SbAsS2I2 (P21/m)

SbAsS2I2 was built from SbSBr (Pna21) by replacing Br by I, then making a 2 + 2 superlattice of Sb and As (001) planes (on the ordered crystal's own axes).

VASP relaxed the cell in PBE+D3(BJ), with PBE PAW potentials (S, As, Sb, I), a 370 eV cutoff, Gaussian smearing of 0.02 eV. That geometry also served for the hybrid HSE06@PBE (GPAW). A copy was also relaxed with the machine-learned potential PET-OMat-S+D3(BJ).

Computing times, on virtual CPUs of a shared server
Method | k-points | One run
PBE+D3(BJ) (VASP) | 7×3×3 | not given
r2SCAN+rVV10 (VASP) | 7×3×3 | not given
HSE06@PBE (GPAW) | 4×2×2 | 2.6 min on 4 CPUs
PET-OMat-S+D3(BJ) | n/a | under 1 s on 1 CPU
One run is the wall time to compute the 12-atom cell from scratch, at fixed geometry with those k-points, plus any analysis of its bands, orbitals and charges, which differs between methods.

Spin-orbit coupling is left out of the properties listed below, though the crystal holds I. The formation energy's elemental references include the I2 molecule and the S8 molecule. In PBE+D3(BJ), the valence edge lies off the points of symmetry and was only roughly located, which at times puts the hole mass 10% or more off.

Monoclinic, P21/m (No. 11), with a = 8.365 Å, b = 3.938 Å, c = 10.116 Å, β = 91.1°
S 2e (0.655, 1/4, 0.5398), 2e (0.163, 1/4, 0.9562)
I 2e (0.022, 3/4, 0.6666), 2e (0.491, 1/4, 0.1844)
As 2e (0.398, 1/4, 0.6160)
Sb 2e (0.119, 3/4, 0.1309)

Band gap (eV): PBE+D3(BJ) gives 0.93, HSE06@PBE gives 1.58
Formation energy (eV/atom): PBE+D3(BJ) gives −0.446, PET-OMat-S+D3(BJ) gives −0.449
Volume per atom (Å³): PBE+D3(BJ) gives 27.76, PET-OMat-S+D3(BJ) gives 27.91
Harmonic-mean electron mass (m_e): PBE+D3(BJ) gives 0.272
Harmonic-mean hole mass (m_e): PBE+D3(BJ) gives 0.52

In PBE+D3(BJ) the gap is indirect; the valence edge is mainly I p.

At 0 K, PET-OMat-S+D3(BJ) finds it unstable, with imaginary vibration at the zone centre (down to 33i cm⁻¹).